Cubic CsSrWNbO6 from first principles

This crystal was modelled from KCaWNbO6 (F-43m) by replacing Ca by Sr, then replacing K by Cs.

Structure relaxed by r2SCAN in the program VASP. Relaxed separately: PBE (VASP) and the machine-learned potential SevenNet-l3i5.

Computing times, on virtual CPUs of a shared server
Method | k-points | One run
r2SCAN (VASP) | 7×7×7 | not given
r2SCAN (GPAW) | 7×7×7 | 12 min on 8 CPUs
PBE (VASP) | 7×7×7 | not given
TPSS (VASP) | 7×7×7 | not given
SevenNet-l3i5 | n/a | 1 s on 1 CPU
One run is the wall time to compute the 10-atom cell from scratch, at fixed geometry with those k-points, plus any analysis of its bands, orbitals and charges, which differs between methods.

The density of states is a broadened average over interpolated bands, and can be 20% or more from the value at the Fermi level itself. The k-mesh alone can make changes of about 3% in the density of states, so its trend here is hardly resolved.

Method | Formation energy (eV/atom) | Volume per atom (Å³) | Density of states at E_F (states/eV per atom)
r2SCAN | −2.602 | 13.31 | 0.25
PBE | −2.365 | 13.55 | 0.25
SevenNet-l3i5 | n/a | 14.11 | n/a

It has no band gap in r2SCAN, and the states at the Fermi level are mainly W d and Nb d.

At 0 K, SevenNet-l3i5 finds it unstable against strain.

The crystal is cubic (F-43m). Its primitive cell in extended XYZ format, in Å:
10
Lattice="0 4.0529 4.0529 4.0529 0 4.0529 4.0529 4.0529 0" pbc="T T T"
O 2.057 4.053 4.053
O 6.049 4.053 4.053
O 4.053 2.057 4.053
O 4.053 6.049 4.053
O 4.053 4.053 2.057
O 4.053 4.053 6.049
Cs 2.026 2.026 2.026
Sr 6.079 6.079 6.079
Nb 0 0 0
W 4.053 4.053 4.053